Relaxed structures from a DFT study of interstitial F in HfO2 (Pca21)

They can include metastable forms and reference structures, such as a clean host or a free molecule. Learned potentials proposed many of the starting structures, and made any amorphous part.

A periodic cell (FHf64O128, charge +1), relaxed in r2SCAN:
193
Lattice="0 10.0601 10.1175 0 10.0601 -10.1175 -10.4923 10.0601 0" pbc="T T T"
O -1.164 10.277 -8.877
O -3.822 14.893 -8.852
O -6.449 15.289 -8.85
O -7.168 17.976 -8.287
O -1.888 12.925 -8.233
Hf -0.157 8.907 -7.577
Hf -2.807 11.244 -7.58
Hf -5.416 13.921 -7.578
Hf -8.036 16.272 -7.575
O -1.39 10.276 -6.328
O -4.032 14.907 -6.314
O -6.657 15.282 -6.324
O -9.205 19.902 -6.322
O -0.691 7.914 -5.776
O -3.332 12.232 -5.765
O -5.949 12.924 -5.777
O -8.567 17.247 -5.758
O -3.331 17.271 -5.792
O -5.947 17.941 -5.772
O -0.753 12.977 -5.606
O -8.568 22.309 -5.522
Hf -2.45 8.891 -5.051
Hf -5.073 11.241 -5.054
Hf -7.699 13.922 -5.058
Hf -2.486 13.921 -5.009
Hf -10.32 16.27 -5.049
Hf -5.074 16.264 -5.042
Hf -7.697 18.926 -5.033
Hf -10.377 21.262 -5.027
O -1.211 5.225 -3.791
O -3.833 9.874 -3.795
O -6.449 10.247 -3.799
O -1.227 10.249 -3.791
O -9.08 14.904 -3.79
O -3.852 14.918 -3.77
O -6.462 15.286 -3.788
O -1.218 15.293 -3.778
O -9.096 19.939 -3.796
O -3.83 19.952 -3.795
O -6.462 20.314 -3.802
O -9.064 24.985 -3.754
O -1.915 7.888 -3.252
O -7.162 12.917 -3.269
O -1.926 17.942 -3.258
O -7.167 22.988 -3.265
O -4.55 12.235 -3.242
O -1.959 12.943 -3.181
O -9.788 17.264 -3.24
O -4.54 17.28 -3.247
O -7.173 17.948 -3.233
O -9.826 22.268 -3.187
Hf -8.029 11.233 -2.559
Hf -0.183 3.849 -2.542
Hf -2.785 6.203 -2.517
Hf -5.415 8.888 -2.529
Hf -0.171 8.878 -2.51
Hf -2.808 11.237 -2.512
Hf -5.433 13.919 -2.517
Hf -0.185 13.914 -2.509
Hf -8.049 16.26 -2.513
Hf -2.804 16.269 -2.51
Hf -5.423 18.955 -2.522
Hf -8.053 21.304 -2.518
O -4.041 9.871 -1.262
O -6.664 10.242 -1.269
O -1.415 10.245 -1.265
O -4.055 14.907 -1.254
O -6.685 15.261 -1.254
O -1.424 15.284 -1.251
O -9.281 19.93 -1.263
O -4.041 19.935 -1.265
O -6.664 20.311 -1.267
O -1.416 5.205 -1.249
O -9.304 14.886 -1.246
O -9.296 24.969 -1.245
O -0.781 2.794 -0.835
O -8.592 12.218 -0.796
O -3.329 7.203 -0.715
O -5.958 7.873 -0.723
O -0.703 7.877 -0.715
O -3.331 12.232 -0.704
O -5.967 12.907 -0.727
O -0.705 12.927 -0.694
O -8.576 17.257 -0.707
O -3.334 17.262 -0.703
O -5.953 17.942 -0.72
O -0.707 17.947 -0.727
O -8.567 22.297 -0.712
O -3.335 22.293 -0.708
O -5.953 22.977 -0.718
O -8.57 27.317 -0.698
Hf -10.365 11.162 -0.176
Hf -2.43 3.845 0.022
Hf -5.065 6.189 -0.003
Hf -7.678 8.871 -0.01
Hf -2.44 8.883 0.007
Hf -5.058 11.244 -0.01
Hf -7.728 13.888 0.002
Hf -2.451 13.92 0.009
Hf -10.315 16.256 0.024
Hf -5.089 16.258 0.017
Hf -7.695 18.948 0
Hf -2.455 18.932 0.012
Hf -10.315 21.3 0.004
Hf -5.074 21.293 0.005
Hf -7.701 23.979 0.018
Hf -10.329 26.329 0.013
O -9.057 10.008 1.227
O -6.387 10.191 1.245
O -1.195 5.209 1.285
O -3.806 9.869 1.27
O -1.196 10.25 1.262
F -9.945 12.524 1.304
O -9.059 14.918 1.307
O -3.83 14.904 1.269
O -6.455 15.244 1.272
O -1.207 15.291 1.274
O -9.069 19.937 1.261
O -3.82 19.938 1.264
O -6.447 20.307 1.263
O -9.075 24.983 1.276
O -4.53 7.183 1.8
O -1.911 7.883 1.815
O -4.546 12.228 1.81
O -7.172 12.843 1.77
O -1.92 12.927 1.816
O -9.781 17.272 1.825
O -4.536 17.266 1.816
O -7.15 17.947 1.807
O -1.906 17.969 1.822
O -9.781 22.302 1.807
O -4.531 22.298 1.814
O -7.156 22.985 1.812
O -9.768 27.37 1.801
Hf -2.789 6.2 2.533
Hf -5.358 8.844 2.545
Hf -0.167 8.896 2.535
Hf -7.851 11.082 2.493
Hf -2.787 11.24 2.531
Hf -5.415 13.91 2.531
Hf -0.168 13.919 2.536
Hf -8.039 16.288 2.536
Hf -2.788 16.268 2.525
Hf -5.411 18.954 2.534
Hf -8.039 21.3 2.531
Hf -0.195 3.904 2.67
O -9.284 12.34 3.318
O -1.401 5.229 3.806
O -4.025 9.877 3.801
O -6.602 10.232 3.801
O -1.415 10.253 3.787
O -4.034 14.907 3.786
O -6.622 15.331 3.795
O -1.41 15.297 3.795
O -9.279 19.941 3.781
O -4.023 19.935 3.794
O -6.653 20.318 3.788
O -9.287 24.972 3.795
O -9.256 14.931 3.86
O -3.347 12.249 4.331
O -5.999 12.918 4.322
O -0.711 12.924 4.329
O -3.312 17.269 4.339
O -5.934 17.968 4.348
O -8.575 22.301 4.334
O -0.7 7.9 4.355
O -8.568 17.277 4.355
Hf -2.455 8.895 5.059
Hf -5.06 11.249 5.072
Hf -2.45 13.928 5.05
Hf -7.619 14.085 5.125
Hf -10.32 16.294 5.101
Hf -5.035 16.296 5.058
Hf -7.688 18.957 5.058
Hf -10.321 21.299 5.05
O -1.213 10.252 6.309
O -3.827 14.911 6.323
O -6.434 15.306 6.335
O -9.081 19.931 6.297
O -1.929 12.916 6.824
O -4.544 12.241 6.872
O -9.783 17.263 6.886
O -4.529 17.269 6.873
O -7.165 17.954 6.878
O -9.793 22.283 6.854
Hf -0.191 8.87 7.553
Hf -2.799 11.254 7.588
Hf -5.409 13.912 7.614
Hf -8.04 16.288 7.634
O -1.427 10.218 8.819
O -9.274 19.877 8.805
O -4.029 14.893 8.857
O -6.659 15.271 8.855

A periodic cell (FHf64O128, atomic moments summing to 0.9 μB), relaxed in r2SCAN:
193
Lattice="0 10.0601 10.1175 0 10.0601 -10.1175 -10.4923 10.0601 0" pbc="T T T"
O -1.171 10.299 -8.891
O -3.822 14.894 -8.855
O -6.45 15.293 -8.853
O -1.871 12.9 -8.256
O -7.176 17.977 -8.292
Hf -0.155 8.931 -7.587
Hf -2.804 11.232 -7.585
Hf -5.418 13.923 -7.586
Hf -8.037 16.274 -7.576
O -9.794 22.075 -7.096
O -1.397 10.26 -6.337
O -4.036 14.906 -6.32
O -6.657 15.273 -6.329
O -9.181 19.782 -6.304
O -0.701 7.897 -5.792
O -3.32 12.231 -5.765
O -5.948 12.92 -5.788
O -3.327 17.262 -5.786
O -5.948 17.93 -5.783
O -8.548 17.207 -5.741
O -0.729 13.04 -5.515
O -8.423 22.193 -5.549
Hf -2.442 8.899 -5.054
Hf -5.072 11.243 -5.055
Hf -7.701 13.923 -5.064
Hf -10.32 16.273 -5.06
Hf -10.306 21.299 -5.088
Hf -2.492 13.93 -5.003
Hf -5.076 16.26 -5.045
Hf -7.69 18.912 -5.03
O -1.22 5.231 -3.808
O -3.836 9.875 -3.798
O -6.448 10.236 -3.808
O -1.217 10.266 -3.814
O -9.084 14.9 -3.795
O -3.864 14.919 -3.767
O -6.466 15.282 -3.785
O -1.234 15.314 -3.78
O -9.091 19.937 -3.794
O -3.816 19.963 -3.79
O -6.452 20.305 -3.787
O -9.077 24.973 -3.777
O -1.921 7.897 -3.255
O -7.158 12.907 -3.288
O -9.797 17.271 -3.253
O -4.543 17.286 -3.256
O -1.935 17.95 -3.251
O -4.56 12.237 -3.241
O -1.981 12.964 -3.154
O -7.17 17.939 -3.221
O -9.811 22.283 -3.206
O -7.158 22.998 -3.225
Hf -0.196 3.852 -2.569
Hf -8.033 11.226 -2.583
Hf -2.79 6.208 -2.528
Hf -5.42 8.886 -2.525
Hf -0.174 8.901 -2.534
Hf -2.807 11.238 -2.52
Hf -5.454 13.915 -2.501
Hf -0.193 13.915 -2.528
Hf -8.062 16.26 -2.514
Hf -2.811 16.27 -2.513
Hf -5.419 18.955 -2.514
Hf -8.057 21.305 -2.534
O -1.427 5.205 -1.266
O -4.045 9.875 -1.268
O -6.672 10.24 -1.274
O -1.42 10.255 -1.275
O -4.069 14.911 -1.254
O -1.43 15.288 -1.257
O -9.289 19.941 -1.27
O -4.043 19.941 -1.264
O -6.668 20.317 -1.265
O -9.297 24.973 -1.261
O -9.336 14.881 -1.245
O -6.718 15.252 -1.246
O -0.858 2.745 -0.945
O -8.579 12.208 -0.864
O -3.335 7.211 -0.724
O -5.963 7.891 -0.709
O -0.711 7.894 -0.722
O -3.345 12.234 -0.703
O -5.99 12.911 -0.695
O -0.705 12.933 -0.699
O -8.589 17.277 -0.729
O -3.34 17.267 -0.709
O -5.957 17.944 -0.718
O -0.713 17.944 -0.732
O -8.57 22.301 -0.715
O -3.356 22.301 -0.707
O -5.953 22.99 -0.71
O -8.57 27.334 -0.712
Hf -10.363 11.19 -0.18
Hf -2.432 3.858 0.006
Hf -5.071 6.205 -0.002
Hf -7.697 8.903 0.012
Hf -2.444 8.89 -0.002
Hf -5.082 11.238 -0.003
Hf -7.791 13.878 0.025
Hf -2.457 13.921 -0.001
Hf -10.318 16.276 0.034
Hf -5.099 16.253 0.018
Hf -2.457 18.935 0.001
Hf -7.703 18.955 -0.01
Hf -10.318 21.306 -0.002
Hf -5.08 21.301 0.001
Hf -7.702 23.984 0.007
Hf -10.322 26.334 0.002
F -9.894 12.888 0.969
O -9.078 10.07 1.236
O -1.195 5.197 1.267
O -3.823 9.873 1.265
O -6.428 10.229 1.27
O -1.207 10.257 1.254
O -3.819 14.913 1.265
O -9.006 15.054 1.278
O -6.431 15.244 1.276
O -1.204 15.298 1.264
O -9.071 19.949 1.252
O -3.824 19.936 1.261
O -6.45 20.316 1.263
O -9.074 24.99 1.266
O -4.537 7.192 1.803
O -1.92 7.885 1.806
O -4.571 12.232 1.809
O -7.262 12.895 1.844
O -1.929 12.929 1.806
O -9.786 17.307 1.832
O -4.538 17.272 1.811
O -7.15 17.959 1.793
O -1.907 17.979 1.811
O -9.784 22.307 1.802
O -4.529 22.298 1.817
O -7.16 22.988 1.806
O -9.763 27.387 1.79
Hf -2.789 6.201 2.527
Hf -5.386 8.869 2.535
Hf -0.178 8.906 2.533
Hf -2.8 11.242 2.524
Hf -5.42 13.917 2.537
Hf -0.173 13.925 2.522
Hf -8.014 16.305 2.547
Hf -2.788 16.283 2.522
Hf -5.412 18.961 2.527
Hf -8.039 21.303 2.525
Hf -7.938 11.159 2.617
Hf -0.193 3.847 2.667
O -1.403 5.224 3.791
O -4.026 9.869 3.798
O -6.596 10.225 3.82
O -1.425 10.256 3.783
O -9.245 14.872 3.828
O -4.04 14.915 3.777
O -6.635 15.304 3.802
O -1.414 15.295 3.78
O -9.282 19.94 3.775
O -4.031 19.939 3.791
O -6.658 20.314 3.785
O -9.293 24.962 3.784
O -3.346 12.246 4.314
O -5.953 12.924 4.342
O -0.713 12.923 4.307
O -3.324 17.274 4.339
O -5.952 17.952 4.327
O -8.573 22.299 4.325
O -0.704 7.896 4.355
O -8.58 17.262 4.361
Hf -2.46 13.931 5.026
Hf -10.328 21.302 5.039
Hf -2.458 8.893 5.058
Hf -5.057 11.237 5.077
Hf -7.653 13.993 5.103
Hf -10.323 16.267 5.075
Hf -5.056 16.281 5.057
Hf -7.694 18.95 5.053
O -1.205 10.25 6.305
O -3.831 14.912 6.314
O -6.448 15.288 6.326
O -9.086 19.919 6.291
O -1.937 12.915 6.77
O -9.792 22.29 6.818
O -4.543 12.244 6.879
O -9.793 17.251 6.873
O -4.542 17.265 6.873
O -7.167 17.948 6.866
Hf -0.191 8.864 7.549
Hf -2.785 11.274 7.595
Hf -5.411 13.921 7.607
Hf -8.045 16.278 7.612
O -1.428 10.209 8.816
O -9.291 19.888 8.808
O -4.03 14.903 8.855
O -6.66 15.284 8.853

A periodic cell (FHf32O64, charge -1), relaxed in r2SCAN:
97
Lattice="10.4923 0 0 5.2462 -10.0601 0 5.2462 0 -10.1175" pbc="T T T"
Hf 10.677 -3.739 -9.986
Hf 8.046 -1.159 -10.002
O 9.975 -1.823 -9.753
O 19.769 -9.87 -8.89
O 11.898 -5.191 -8.878
O 17.131 -5.231 -8.873
O 9.25 -4.788 -8.87
O 14.534 -4.833 -8.888
O 6.631 -0.168 -8.865
O 11.915 -0.158 -8.913
O 14.436 -9.685 -8.843
O 16.449 -7.875 -8.368
O 11.198 -7.868 -8.318
O 8.583 -7.191 -8.304
O 13.785 -7.13 -8.284
O 5.922 -2.874 -8.336
O 13.795 -2.161 -8.329
O 11.218 -2.979 -8.054
O 8.369 -2.034 -8
Hf 10.259 -1.21 -7.692
Hf 12.947 -8.858 -7.583
Hf 18.177 -8.884 -7.615
Hf 10.323 -6.174 -7.608
Hf 15.567 -6.219 -7.617
Hf 7.677 -3.872 -7.582
Hf 12.989 -3.873 -7.56
Hf 5.077 -1.17 -7.618
O 9.091 -9.854 -6.383
O 6.453 -0.185 -6.355
O 11.699 -0.204 -6.396
O 14.333 -9.877 -6.331
O 11.735 -5.258 -6.323
O 6.472 -5.245 -6.346
O 14.36 -4.86 -6.325
O 9.095 -4.843 -6.338
O 4.557 -2.174 -5.851
O 7.171 -7.899 -5.799
O 12.426 -7.883 -5.769
O 9.794 -7.188 -5.804
O 15.048 -7.224 -5.81
O 7.181 -2.916 -5.794
O 12.47 -2.905 -5.723
O 9.832 -2.168 -5.719
Hf 10.678 -8.862 -5.107
Hf 15.909 -8.916 -5.094
Hf 8.05 -6.214 -5.065
Hf 13.313 -6.206 -5.054
Hf 5.441 -3.856 -5.089
Hf 10.707 -3.859 -5.058
Hf 8.064 -1.227 -5.104
Hf 13.29 -1.166 -5.132
O 9.299 -9.836 -3.861
O 6.68 -0.162 -3.86
O 14.541 -9.888 -3.818
O 6.671 -5.217 -3.806
O 11.96 -5.21 -3.785
O 9.307 -4.85 -3.808
O 14.576 -4.83 -3.788
O 11.919 -0.194 -3.841
O 6.099 -2.75 -3.467
O 3.352 -2.137 -3.399
O 5.961 -7.907 -3.256
O 11.205 -7.882 -3.276
O 8.576 -7.214 -3.266
O 13.845 -7.236 -3.292
O 11.242 -2.872 -3.212
O 8.611 -2.183 -3.239
Hf 5.114 -1.147 -2.712
Hf 12.958 -8.894 -2.574
Hf 10.338 -1.183 -2.554
Hf 7.695 -8.904 -2.543
Hf 5.072 -6.219 -2.496
Hf 10.33 -6.208 -2.534
Hf 7.687 -3.865 -2.546
Hf 13.038 -3.831 -2.526
F 4.6 -2.945 -1.626
O 6.441 -0.243 -1.35
O 9.088 -10.029 -1.316
O 14.32 -9.881 -1.299
O 6.428 -5.196 -1.275
O 11.647 -5.195 -1.274
O 3.693 -5.069 -1.306
O 9.052 -4.854 -1.284
O 1.207 -0.18 -1.294
O 12.384 -7.925 -0.769
O 7.179 -7.902 -0.734
O 4.538 -7.256 -0.711
O 9.765 -7.248 -0.748
O 2.052 -2.856 -0.678
O 7.156 -2.843 -0.717
O 9.82 -2.168 -0.724
Hf 10.643 -8.951 -0.046
Hf 5.42 -8.902 -0.016
Hf 13.231 -6.26 -0.001
Hf 8.019 -6.196 -0.017
Hf 10.67 -3.86 -0.012
Hf 8.05 -1.159 -0.031

A periodic cell (FHf64O128, charge +1), relaxed in r2SCAN:
193
Lattice="0 10.0601 10.1175 0 10.0601 -10.1175 -10.4923 10.0601 0" pbc="T T T"
O -3.834 14.891 -8.854
O -6.457 15.276 -8.856
O -1.202 10.253 -8.849
O -9.082 19.94 -8.843
O -1.928 12.918 -8.286
O -7.162 17.956 -8.29
Hf -0.177 8.885 -7.576
Hf -2.792 11.227 -7.581
Hf -5.42 13.914 -7.586
Hf -8.045 16.271 -7.585
O -1.428 10.246 -6.308
O -4.031 14.901 -6.331
O -6.651 15.287 -6.341
O -9.294 19.938 -6.315
O -0.711 7.893 -5.764
O -5.951 12.916 -5.773
O -0.724 12.911 -5.769
O -8.579 17.268 -5.771
O -3.323 17.265 -5.771
O -5.957 17.965 -5.771
O -3.359 12.222 -5.727
O -8.59 22.284 -5.738
Hf -5.108 11.172 -5.149
Hf -7.724 13.935 -5.09
Hf -2.449 13.916 -5.063
Hf -10.331 16.262 -5.054
Hf -5.066 16.295 -5.095
Hf -2.456 8.874 -5.039
Hf -7.703 18.951 -5.043
Hf -10.318 21.295 -5.041
O -1.218 5.224 -3.788
O -3.821 9.934 -3.797
O -1.195 10.24 -3.771
O -6.427 10.26 -3.801
O -9.102 14.916 -3.794
O -3.873 14.886 -3.809
O -1.231 15.263 -3.79
O -6.499 15.38 -3.827
O -9.078 19.934 -3.786
O -3.825 19.927 -3.788
O -6.448 20.307 -3.788
O -9.086 24.96 -3.785
O -7.213 13.017 -3.324
O -1.919 7.894 -3.23
O -4.533 12.269 -3.223
O -1.958 12.896 -3.242
O -9.789 17.26 -3.241
O -4.545 17.251 -3.248
O -1.913 17.942 -3.234
O -7.184 17.964 -3.224
O -9.804 22.285 -3.224
O -7.172 22.977 -3.238
Hf -5.457 14.091 -2.617
Hf -0.172 3.855 -2.523
Hf -2.798 6.195 -2.52
Hf -5.422 8.872 -2.508
Hf -0.15 8.878 -2.521
Hf -2.696 11.172 -2.489
Hf -7.957 11.278 -2.525
Hf -0.179 13.914 -2.514
Hf -8.071 16.276 -2.518
Hf -2.797 16.276 -2.519
Hf -5.422 18.942 -2.522
Hf -8.035 21.295 -2.516
O -5.422 12.016 -2.078
O -1.421 5.211 -1.258
O -3.973 9.803 -1.267
O -4.08 14.877 -1.273
O -6.689 15.154 -1.272
O -1.433 15.268 -1.261
O -9.272 19.92 -1.254
O -4.041 19.92 -1.258
O -6.656 20.295 -1.26
O -9.297 24.961 -1.263
O -6.685 10.171 -1.223
O -1.375 10.234 -1.247
O -9.309 14.911 -1.235
O -0.677 2.856 -0.702
O -3.313 7.172 -0.693
O -5.945 7.865 -0.71
O -0.699 7.884 -0.719
O -3.276 12.189 -0.653
O -8.447 12.257 -0.701
O -0.702 12.909 -0.716
O -8.574 17.246 -0.701
O -3.33 17.246 -0.713
O -5.967 17.907 -0.724
O -0.703 17.947 -0.713
O -8.57 22.286 -0.709
O -3.319 22.283 -0.704
O -5.949 22.972 -0.709
O -8.581 27.322 -0.722
F -5.885 13.074 -0.077
Hf -2.451 3.851 0.007
Hf -5.074 6.191 0.011
Hf -7.714 8.874 0.026
Hf -2.431 8.851 0.018
Hf -10.309 11.23 0.011
Hf -4.992 11.157 0.01
Hf -2.443 13.905 0.022
Hf -10.346 16.276 0.023
Hf -5.074 16.252 0.026
Hf -7.699 18.944 0.007
Hf -2.448 18.94 0.006
Hf -10.306 21.291 0.018
Hf -5.071 21.29 0.009
Hf -7.697 23.976 0.009
Hf -10.324 26.322 0.009
Hf -7.812 13.977 0.115
O -3.837 9.866 1.248
O -1.222 5.215 1.275
O -1.207 10.244 1.275
O -6.45 10.277 1.277
O -9.127 14.936 1.306
O -3.842 14.89 1.261
O -6.498 15.319 1.277
O -1.21 15.273 1.269
O -9.074 19.936 1.271
O -3.822 19.929 1.264
O -6.449 20.299 1.261
O -9.078 24.966 1.266
O -4.544 7.202 1.829
O -1.915 7.884 1.82
O -9.788 12.253 1.797
O -1.914 12.922 1.833
O -9.791 17.28 1.823
O -4.54 17.253 1.803
O -1.92 17.943 1.818
O -7.172 17.96 1.826
O -9.785 22.296 1.813
O -4.544 22.276 1.836
O -7.163 22.977 1.815
O -9.786 27.331 1.809
O -4.535 12.192 1.881
O -7.258 12.994 1.97
Hf -2.801 6.199 2.531
Hf -5.426 8.898 2.54
Hf -5.436 13.896 2.535
Hf -0.173 13.914 2.543
Hf -2.796 16.252 2.539
Hf -5.423 18.927 2.518
Hf -8.049 21.299 2.53
Hf -0.189 3.856 2.555
Hf -0.171 8.897 2.554
Hf -8.047 11.236 2.56
Hf -2.787 11.235 2.555
Hf -8.046 16.289 2.571
O -1.419 5.219 3.8
O -4.031 9.865 3.793
O -6.665 10.253 3.806
O -1.405 10.25 3.813
O -9.293 14.906 3.811
O -4.045 14.896 3.788
O -6.658 15.289 3.808
O -1.418 15.277 3.799
O -9.276 19.935 3.809
O -4.039 19.907 3.777
O -6.655 20.31 3.787
O -9.291 24.978 3.79
O -3.33 17.259 4.341
O -5.951 17.95 4.338
O -8.581 22.303 4.322
O -0.704 7.885 4.352
O -3.31 12.22 4.371
O -5.939 12.925 4.372
O -0.694 12.924 4.361
O -8.579 17.268 4.363
Hf -2.44 8.889 5.074
Hf -5.066 11.233 5.072
Hf -7.695 13.916 5.065
Hf -2.452 13.914 5.074
Hf -10.327 16.263 5.081
Hf -5.079 16.256 5.063
Hf -7.698 18.944 5.077
Hf -10.304 21.301 5.091
O -1.191 10.24 6.337
O -3.837 14.903 6.323
O -6.457 15.279 6.33
O -9.036 19.958 6.34
O -4.538 12.227 6.886
O -1.909 12.914 6.885
O -9.786 17.27 6.875
O -4.531 17.275 6.869
O -7.157 17.947 6.872
O -9.763 22.293 6.902
Hf -0.151 8.901 7.611
Hf -2.794 11.229 7.601
Hf -5.424 13.91 7.596
Hf -8.043 16.259 7.595
O -1.415 10.244 8.862
O -4.043 14.893 8.851
O -6.669 15.268 8.854
O -9.281 19.97 8.858

A periodic cell (FHf32O64, charge +1), relaxed in r2SCAN:
97
Lattice="10.4923 0 0 5.2462 -10.0601 0 5.2462 0 -10.1175" pbc="T T T"
Hf 10.602 -8.875 -10.068
Hf 13.328 -6.251 -10.101
Hf 18.54 -6.202 -10.102
Hf 10.752 -4.033 -10.053
Hf 13.267 -1.226 -10.091
Hf 16.005 -8.845 -9.995
Hf 7.833 -1.319 -9.863
O 14.525 -9.992 -8.94
O 19.766 -9.91 -8.826
O 11.924 -5.269 -8.828
O 17.142 -5.24 -8.83
O 9.288 -4.886 -8.819
O 14.536 -4.839 -8.817
O 6.615 -0.168 -8.779
O 11.936 -0.193 -8.807
O 6.05 -2.784 -8.415
O 11.189 -7.904 -8.255
O 8.575 -7.239 -8.301
O 13.838 -7.244 -8.291
O 11.224 -2.886 -8.315
O 13.837 -2.212 -8.283
O 16.458 -7.916 -8.198
O 8.602 -2.246 -8.222
Hf 15.553 -6.215 -7.551
Hf 5.057 -1.2 -7.553
Hf 10.351 -1.206 -7.577
Hf 12.94 -8.884 -7.545
Hf 18.221 -8.912 -7.524
Hf 10.309 -6.245 -7.528
Hf 7.693 -3.933 -7.528
Hf 12.951 -3.88 -7.545
O 9.087 -9.915 -6.303
O 14.343 -9.902 -6.349
O 6.439 -5.245 -6.302
O 11.694 -5.247 -6.304
O 9.066 -4.886 -6.283
O 14.317 -4.883 -6.296
O 6.464 -0.227 -6.29
O 11.707 -0.228 -6.297
O 12.415 -7.922 -5.761
O 9.775 -7.245 -5.753
O 15.028 -7.24 -5.756
O 7.149 -2.892 -5.768
O 12.409 -2.893 -5.758
O 4.544 -2.222 -5.787
O 9.794 -2.201 -5.764
O 7.179 -7.935 -5.713
Hf 15.905 -8.927 -5.051
Hf 8.06 -1.212 -5.066
Hf 10.664 -8.918 -5.041
Hf 8.039 -6.25 -4.992
Hf 13.283 -6.243 -5.027
Hf 5.405 -3.894 -5.027
Hf 10.665 -3.884 -5.025
Hf 13.286 -1.214 -5.022
O 9.305 -9.927 -3.819
O 14.519 -9.9 -3.79
O 11.905 -5.253 -3.781
O 6.659 -5.241 -3.774
O 9.295 -4.881 -3.766
O 14.532 -4.906 -3.781
O 6.664 -0.231 -3.775
O 11.894 -0.247 -3.76
O 3.401 -2.277 -3.295
O 8.57 -2.212 -3.254
O 5.935 -7.909 -3.247
O 11.204 -7.912 -3.245
O 8.562 -7.222 -3.192
O 13.819 -7.241 -3.216
O 5.959 -2.909 -3.228
O 11.207 -2.885 -3.228
Hf 5.148 -1.189 -2.632
Hf 7.595 -8.901 -2.493
Hf 12.935 -8.914 -2.506
Hf 5.073 -6.228 -2.516
Hf 10.334 -6.241 -2.497
Hf 7.721 -3.896 -2.515
Hf 12.953 -3.895 -2.541
Hf 10.302 -1.202 -2.5
O 3.527 -0.455 -1.454
O 9.295 -9.153 -1.318
O 6.501 -5.296 -1.253
O 11.743 -5.249 -1.258
O 14.243 -9.92 -1.242
O 3.883 -4.832 -1.243
O 9.093 -4.846 -1.249
O 6.375 -0.27 -1.21
O 1.063 -0.16 -1.199
O 1.936 -2.897 -0.756
O 7.123 -7.896 -0.673
O 12.436 -7.917 -0.692
O 4.524 -7.202 -0.71
O 7.124 -2.907 -0.712
O 9.764 -2.221 -0.709
O 9.892 -7.089 -0.584
F 4.561 -2.32 -0.581
Hf 10.658 -3.909 -0.005

A periodic cell (FHf32O64, charge -1), relaxed in r2SCAN:
97
Lattice="10.4923 0 0 5.2462 -10.0601 0 5.2462 0 -10.1175" pbc="T T T"
Hf 15.88 -8.876 -10.094
Hf 10.631 -8.79 -10.093
Hf 18.567 -6.197 -10.052
Hf 10.66 -3.886 -10.107
Hf 15.925 -3.866 -10.115
Hf 8.029 -1.17 -10.093
Hf 13.237 -1.209 -10.092
F 10.264 -6.553 -9.713
O 19.754 -9.825 -8.863
O 17.171 -5.22 -8.87
O 14.557 -4.832 -8.865
O 6.645 -0.184 -8.856
O 14.516 -9.856 -8.839
O 11.976 -5.123 -8.844
O 9.218 -4.676 -8.787
O 11.889 -0.183 -8.833
O 16.415 -7.899 -8.283
O 13.798 -7.185 -8.318
O 5.959 -2.844 -8.303
O 11.214 -2.807 -8.323
O 8.552 -2.108 -8.27
O 13.84 -2.139 -8.286
O 8.504 -7.161 -8.215
O 11.184 -7.986 -8.14
Hf 12.946 -8.885 -7.566
Hf 18.18 -8.896 -7.571
Hf 10.312 -6.193 -7.594
Hf 15.576 -6.197 -7.597
Hf 7.7 -3.825 -7.565
Hf 12.96 -3.806 -7.571
Hf 10.314 -1.161 -7.571
Hf 5.091 -1.126 -7.592
O 9.09 -9.862 -6.319
O 14.331 -9.859 -6.291
O 6.455 -5.194 -6.345
O 11.689 -5.186 -6.348
O 9.077 -4.852 -6.304
O 14.34 -4.807 -6.35
O 6.473 -0.195 -6.293
O 11.709 -0.184 -6.308
O 7.179 -7.887 -5.789
O 12.426 -7.873 -5.779
O 15.049 -7.185 -5.83
O 12.42 -2.841 -5.758
O 4.553 -2.155 -5.786
O 9.801 -2.169 -5.777
O 9.816 -7.189 -5.742
O 7.183 -2.836 -5.749
Hf 15.917 -8.87 -5.062
Hf 8.054 -6.219 -5.055
Hf 13.278 -6.168 -5.128
Hf 5.437 -3.828 -5.069
Hf 10.721 -8.866 -5.013
Hf 10.66 -3.846 -5.043
Hf 13.313 -1.16 -5.036
Hf 8.053 -1.145 -5.006
O 9.322 -9.862 -3.777
O 14.6 -9.86 -3.756
O 6.674 -5.192 -3.83
O 11.922 -5.2 -3.816
O 9.296 -4.846 -3.789
O 14.536 -4.805 -3.813
O 11.945 -0.181 -3.775
O 6.726 -0.146 -3.75
O 13.814 -7.176 -3.461
O 6.029 -7.83 -3.357
O 5.965 -2.828 -3.257
O 8.602 -2.199 -3.258
O 11.245 -7.866 -3.197
O 8.598 -7.205 -3.241
O 11.214 -2.862 -3.231
O 3.346 -2.167 -3.24
Hf 5.044 -6.226 -2.616
Hf 7.685 -8.874 -2.518
Hf 10.334 -6.2 -2.525
Hf 7.694 -3.866 -2.541
Hf 12.956 -3.854 -2.532
Hf 10.313 -1.183 -2.482
Hf 5.106 -1.149 -2.504
Hf 13.086 -8.755 -2.402
O 14.747 -7.685 -1.33
O 6.443 -5.229 -1.309
O 11.717 -5.217 -1.272
O 3.846 -4.93 -1.265
O 9.077 -4.835 -1.271
O 8.978 -0.01 -1.265
O 9.033 -9.878 -1.25
O 6.405 -0.151 -1.225
O 1.148 -0.121 -1.245
O 7.109 -7.839 -0.713
O 9.758 -7.198 -0.722
O 7.144 -2.869 -0.741
O 1.929 -2.845 -0.73
O 4.536 -2.194 -0.711
O 9.787 -2.22 -0.689
O 12.365 -7.849 -0.618
Hf 8.04 -6.165 0
